Relaxed structures: FeO

The crystal structure of FeO was changed from rocksalt to R-3m, I4/mmm or P42/mmc. The composition was held, and the atoms and the lattice relaxed within each structure's symmetry.

FeO (P42/mmc), spin-polarized, not the ground state, relaxed in PBE (VASP):
{"group": "P4_2/mmc", "cell": {"a": 2.797, "c": 5.234}, "sites": [["Fe", "2c", 0, 0.5, 0], ["O", "2f", 0.5, 0.5, 0.25]]}
